Relaxed structures: Y6Mn2Al2PS13

A second P atom was put on S sites at different distances from the first, in P-doped Y3MnAlS7. All runs used one cell of 24 atoms, in which the atoms and the lattice relaxed.

Y6Mn2Al2PS13 (P1), spin-polarized, not the ground state, relaxed in r2SCAN:
24
Lattice="0.0006 -0.0128 -6.1564 4.8473 -8.3407 -0.018 -4.8713 -8.3546 -0.017" pbc="T T T"
Y -0.395 -13.59 -6.159
S 2.973 -7.522 -5.693
S -3.168 -7.22 -5.671
S 0.161 -1.963 -5.657
S 0.238 -9.136 -4.554
S 1.6 -12.363 -4.548
S -1.902 -11.914 -4.544
S -0.006 -5.553 -4.443
Mn -0.022 -16.649 -4.196
Al -0.02 -11.142 -3.59
Y 1.893 -7.076 -3.137
Y -2.273 -6.441 -3.126
Y 0.377 -3.18 -3.12
P -0.209 -14.746 -2.629
S 3.174 -9.507 -2.594
S -3.034 -9.217 -2.572
S -0.257 -7.579 -1.472
S 1.874 -4.765 -1.462
S -1.604 -4.329 -1.468
S -0.016 -11.171 -1.356
Mn 4.835 -8.332 -1.164
Al 0.005 -5.566 -0.518
Y 2.248 -10.256 -0.061
Y -1.905 -9.618 -0.054

Y6Mn2Al2PS13 (P1), spin-polarized, not the ground state, relaxed in PBEsol:
24
Lattice="-0.0084 -0.0139 -5.9934 4.7772 -8.2384 -0.0122 -4.8066 -8.2554 -0.0253" pbc="T T T"
Y -0.398 -13.444 -5.973
S 2.928 -7.457 -5.605
S -3.161 -7.124 -5.554
S 0.174 -1.919 -5.549
S 1.604 -12.233 -4.416
S -1.921 -11.781 -4.415
S 0.225 -8.993 -4.417
S -0.014 -5.489 -4.268
Mn -0.028 -16.447 -4.102
Al -0.028 -11.015 -3.478
Y 1.87 -7.011 -3.038
Y -2.265 -6.378 -3.019
Y 0.367 -3.121 -3.017
P -0.239 -14.561 -2.638
S 3.149 -9.416 -2.6
S -3 -9.081 -2.557
S -0.268 -7.527 -1.413
S 1.886 -4.705 -1.409
S -1.613 -4.258 -1.411
S -0.02 -11.033 -1.261
Mn 4.751 -8.22 -1.17
Al 0.007 -5.502 -0.489
Y 2.232 -10.116 -0.038
Y -1.912 -9.498 -0.034

Y6Mn2Al2PS13 (P1), spin-polarized, not the ground state, relaxed in HSE06:
24
Lattice="0.0017 -0.016 -6.1612 4.8427 -8.3236 -0.0233 -4.864 -8.3359 -0.0206" pbc="T T T"
Y -0.401 -13.561 -6.164
S 2.954 -7.504 -5.708
S -3.149 -7.196 -5.69
S 0.166 -1.998 -5.663
S 1.59 -12.35 -4.559
S -1.897 -11.887 -4.552
S 0.251 -9.123 -4.572
S -0.005 -5.544 -4.447
Mn -0.02 -16.622 -4.221
Al -0.017 -11.118 -3.594
Y 1.887 -7.065 -3.142
Y -2.269 -6.423 -3.134
Y 0.384 -3.176 -3.123
P -0.209 -14.683 -2.63
S 3.164 -9.486 -2.594
S -3.019 -9.192 -2.576
S -0.262 -7.561 -1.486
S 1.874 -4.761 -1.473
S -1.597 -4.315 -1.482
S -0.013 -11.149 -1.358
Mn 4.834 -8.326 -1.144
Al 0.005 -5.552 -0.521
Y 2.253 -10.246 -0.066
Y -1.894 -9.592 -0.059

Y3MnAlPS6 (P1), close pair, spin-polarized, not the ground state, relaxed in r2SCAN:
24
Lattice="0.0564 0.012 -6.2105 4.8611 -8.263 -0.0259 -4.879 -8.2728 0.0609" pbc="T T T"
S -3.168 -7.174 -5.741
S 0.177 -1.883 -5.657
S 3.071 -7.413 -5.612
S 0.243 -9.033 -4.598
S 1.648 -12.242 -4.547
S -1.847 -11.829 -4.504
S -0.009 -5.494 -4.472
Mn 0.031 -16.472 -4.189
Al 0.025 -11.017 -3.599
Y 1.902 -6.921 -3.114
Y -2.203 -6.381 -3.108
Y 0.394 -3.186 -3.096
P -0.176 -14.678 -2.601
S -3.049 -9.104 -2.614
S 3.217 -9.355 -2.492
S -0.233 -7.512 -1.452
S 0.06 -11.041 -1.365
P 1.988 -4.581 -1.414
S -1.622 -4.297 -1.437
Mn -4.86 -8.268 -1.075
Al 0.073 -5.474 -0.512
Y -1.938 -9.671 -0.094
Y -0.435 -13.393 0.003
Y 2.233 -10.152 -0.013

Y3MnAlPS6 (P1), close pair, spin-polarized, not the ground state, relaxed in PBEsol (doubtful):
24
Lattice="0.0082 0.0327 -6.1311 4.7212 -8.0753 0.0388 -4.7236 -8.0765 0.0517" pbc="T T T"
S 3.1 -7.262 -5.563
S -3.234 -7.112 -5.572
S 0.111 -1.831 -5.565
S 0.152 -8.754 -4.505
S 1.68 -11.929 -4.446
S -1.843 -11.629 -4.395
S -0.022 -5.36 -4.4
Mn -0.016 -16.084 -4.034
Al 0.013 -10.757 -3.532
Y 1.882 -6.677 -3.066
Y -2.146 -6.288 -3.083
Y 0.287 -3.068 -3.064
P -0.129 -14.371 -2.486
S 3.207 -9.038 -2.482
S -3.121 -8.811 -2.501
S -0.206 -7.365 -1.4
P 1.967 -4.378 -1.369
S -1.681 -4.197 -1.401
S 0.074 -10.752 -1.315
Mn -0.012 -16.122 -0.984
Al 0.067 -5.31 -0.504
Y -1.974 -9.572 -0.08
Y -0.279 -13.094 -0.01
Y 2.181 -9.853 0.014

Y3MnAlPS6 (P1), middle pair, spin-polarized, not the ground state, relaxed in r2SCAN:
24
Lattice="-0.0887 -0.0007 -6.2071 4.8671 -8.3592 0.0684 -4.8005 -8.3215 -0.0696" pbc="T T T"
S 3.012 -7.474 -5.768
S 0.09 -1.896 -5.651
S -3.206 -7.209 -5.614
S -1.873 -11.923 -4.621
S 0.212 -9.094 -4.579
S 1.586 -12.336 -4.523
S 0 -5.561 -4.48
Mn 0.013 -16.627 -4.202
Al -0.037 -11.104 -3.625
Y 1.852 -7.056 -3.14
Y -2.189 -6.443 -3.109
Y 0.274 -3.231 -3.09
P -0.14 -14.833 -2.633
S 3.198 -9.497 -2.641
S -3.037 -9.217 -2.521
S 1.861 -4.771 -1.47
S -0.002 -11.081 -1.391
S -0.213 -7.595 -1.439
P -1.773 -4.327 -1.432
Mn 4.82 -8.362 -1.062
Al -0.044 -5.528 -0.524
Y -0.15 -13.467 -0.089
Y 2.286 -10.29 -0.05
Y -1.843 -9.611 -0.04

Y3MnAlPS6 (P1), middle pair, spin-polarized, not the ground state, relaxed in PBEsol (doubtful):
24
Lattice="-0.0345 0.0018 -6.1297 4.7329 -8.191 0.0302 -4.619 -8.1254 -0.0261" pbc="T T T"
S 3.159 -7.351 -5.598
S -3.132 -7.139 -5.624
S 0.109 -1.857 -5.562
S -1.745 -11.754 -4.564
S 0.245 -8.854 -4.511
S 1.771 -12.028 -4.44
S 0.028 -5.452 -4.429
Mn 0.089 -16.273 -4.119
Al 0.057 -10.888 -3.591
Y 1.882 -6.84 -3.119
Y -2.096 -6.365 -3.093
Y 0.157 -3.149 -3.081
P -0.057 -14.552 -2.582
S -3.033 -8.955 -2.552
S 3.24 -9.153 -2.506
S 1.836 -4.597 -1.452
S 0.043 -10.81 -1.376
S -0.143 -7.488 -1.408
P -1.836 -4.256 -1.389
Mn 0.113 -16.285 -1.07
Al -0.056 -5.406 -0.534
Y 0.045 -13.18 -0.14
Y 2.25 -9.975 -0.059
Y -1.821 -9.486 -0.052

Y3MnAlPS6 (P1), middle pair, spin-polarized, not the ground state, relaxed in HSE06:
24
Lattice="-0.0912 -0.0033 -6.205 4.8766 -8.349 0.0666 -4.7834 -8.2959 -0.0753" pbc="T T T"
S 3.011 -7.449 -5.765
S -3.185 -7.18 -5.625
S 0.096 -1.922 -5.641
S -1.852 -11.894 -4.632
S 0.239 -9.08 -4.595
S 1.592 -12.325 -4.519
S 0.003 -5.55 -4.474
Mn 0.04 -16.608 -4.214
Al -0.023 -11.079 -3.626
Y 1.848 -7.047 -3.144
Y -2.176 -6.425 -3.107
Y 0.28 -3.228 -3.081
P -0.131 -14.777 -2.663
S 3.201 -9.48 -2.633
S -2.996 -9.198 -2.541
S 1.863 -4.769 -1.478
S 0.021 -11.055 -1.389
S -0.213 -7.577 -1.446
P -1.777 -4.316 -1.43
Mn 4.841 -8.36 -1.051
Al -0.045 -5.513 -0.523
Y -0.126 -13.429 -0.087
Y -1.819 -9.585 -0.052
Y 2.307 -10.279 -0.046

Y3MnAlPS6 (P1), far pair, spin-polarized, not the ground state, relaxed in r2SCAN:
24
Lattice="-0.0033 0.0005 -6.1684 4.8518 -8.3195 0.0034 -4.8649 -8.3269 -0.002" pbc="T T T"
S 3.009 -7.471 -5.671
S -3.187 -7.181 -5.653
P 0.168 -1.871 -5.672
S 1.591 -12.334 -4.529
S -1.893 -11.902 -4.522
S 0.23 -9.094 -4.531
S -0.004 -5.522 -4.431
Mn -0.001 -16.588 -4.226
Al -0.022 -11.107 -3.578
Y 1.898 -7.044 -3.126
Y -2.257 -6.428 -3.111
Y 0.371 -3.144 -3.108
P -0.185 -14.776 -2.586
S 3.171 -9.467 -2.576
S -3.026 -9.175 -2.579
S -0.246 -7.551 -1.447
S 1.876 -4.742 -1.438
S -1.608 -4.312 -1.446
S -0.011 -11.123 -1.347
Mn -0.019 -0.059 -1.144
Al 0.007 -5.538 -0.494
Y -0.385 -13.501 -0.025
Y 2.243 -10.219 -0.026
Y -1.914 -9.602 -0.042

Y3MnAlPS6 (P1), far pair, spin-polarized, not the ground state, relaxed in HSE06:
24
Lattice="0.0005 0 -6.1722 4.8595 -8.2999 -0.0002 -4.8531 -8.296 0.0004" pbc="T T T"
S 3.001 -7.458 -5.68
S -3.167 -7.159 -5.67
P 0.179 -1.906 -5.673
S 1.598 -12.311 -4.535
S -1.877 -11.867 -4.522
S 0.254 -9.073 -4.545
S 0 -5.504 -4.43
Mn 0.013 -16.538 -4.223
Al -0.006 -11.076 -3.577
Y 1.9 -7.023 -3.129
Y -2.254 -6.397 -3.114
Y 0.387 -3.134 -3.1
P -0.172 -14.69 -2.586
S 3.175 -9.437 -2.583
S -2.994 -9.138 -2.595
S -0.247 -7.523 -1.459
S 1.883 -4.729 -1.436
S -1.591 -4.285 -1.449
S 0.006 -11.092 -1.344
Mn -0.006 -0.058 -1.137
Al 0.013 -5.52 -0.491
Y -0.381 -13.462 -0.014
Y 2.26 -10.199 -0.028
Y -1.894 -9.573 -0.043
